Relaxed structures: YScO3

Films of YScO3 with (11-20) faces were cut to different thicknesses. Each has the bulk's composition, and bare surfaces. The in-plane lattice was held at the bulk's, and all atoms relaxed.

The (11-20) surface of YScO3 (R3c), 5.5 Å film, relaxed in PBEsol (VASP):
20
Lattice="7.9772 0.0002 0 -0.281 5.7323 0 0 0 18.0744" pbc="T T F"
O 6.711 2.45 6.784
O 0.517 5.022 6.93
O 3.046 1 7.13
Y 0.718 1.438 7.476
Sc 6.781 4.249 7.629
Y 5.071 1.344 7.811
Sc 2.363 4.891 7.872
O 4.573 4.707 8.097
O 7.019 0.5 8.647
O 1.683 3.061 8.674
O 1.823 0.195 9.401
O 6.878 3.367 9.428
O 4.714 1.841 9.977
Sc 2.503 2.025 10.203
Y 4.93 4.21 10.263
Sc 6.922 1.383 10.446
Y 0.577 4.304 10.599
O 2.906 3.866 10.945
O 0.657 2.156 11.144
O 6.57 5.316 11.291

The (11-20) surface of YScO3 (R3c), 8.3 Å film, relaxed in PBEsol (VASP):
30
Lattice="7.9772 0.0002 0 -0.281 5.7323 0 0 0 20.8447" pbc="T T F"
O 6.786 2.476 6.884
O 3.032 0.942 6.997
O 0.48 5.037 6.964
Y 0.746 1.439 7.619
Y 5.081 1.284 7.677
Sc 6.761 4.29 7.703
Sc 2.391 4.825 7.685
O 4.617 4.716 7.985
O 7.013 0.578 8.794
O 1.822 3.033 8.797
O 2.022 0.061 9.323
O 6.931 3.587 9.574
O 4.642 1.957 9.676
Sc 2.695 1.688 10.325
Y 4.837 4.215 10.283
Sc 6.684 1.688 10.52
Y 0.848 4.215 10.562
O 0.653 1.957 11.169
O 2.943 3.586 11.271
O 6.01 0.062 11.521
O 5.811 3.034 12.047
O 3.024 0.578 12.051
O 0.628 4.716 12.86
Sc 2.773 4.29 13.141
Y 1.092 1.284 13.168
Y 4.734 1.439 13.226
Sc 6.38 4.825 13.16
O 7.021 0.942 13.847
O 4.468 5.037 13.881
O 2.798 2.475 13.961

The (11-20) surface of YScO3 (R3c), 11.1 Å film, relaxed in PBEsol (VASP):
40
Lattice="7.9772 0.0002 0 -0.281 5.7323 0 0 0 23.6149" pbc="T T F"
O 3.045 0.927 6.94
O 6.796 2.447 6.88
O 0.501 5.013 7.031
Y 0.783 1.428 7.639
Y 5.068 1.291 7.682
Sc 6.741 4.273 7.679
Sc 2.447 4.825 7.676
O 4.621 4.717 7.983
O 7.016 0.54 8.787
O 1.904 3.024 8.772
O 2.157 0.091 9.346
O 6.897 3.554 9.536
O 4.634 1.965 9.685
Y 4.829 4.215 10.313
Sc 2.709 1.738 10.41
Y 0.842 4.208 10.429
Sc 6.682 1.636 10.48
O 0.65 1.955 11.089
O 2.922 3.691 11.35
O 5.998 0.056 11.606
O 5.857 2.922 12.009
O 3.063 0.824 12.265
O 0.51 4.821 12.526
Sc 6.541 4.502 13.135
Y 0.983 1.341 13.186
Sc 2.569 4.605 13.205
Y 4.97 1.349 13.302
O 4.493 4.831 13.93
O 7.038 0.688 14.079
O 2.017 2.957 14.269
O 2.045 0.158 14.843
O 6.876 3.406 14.828
O 4.761 1.851 15.632
Sc 6.881 1.406 15.936
Sc 2.587 1.959 15.938
Y 4.927 4.157 15.933
Y 0.642 4.294 15.976
O 0.641 2.147 16.584
O 2.904 3.793 16.675
O 6.656 5.313 16.735
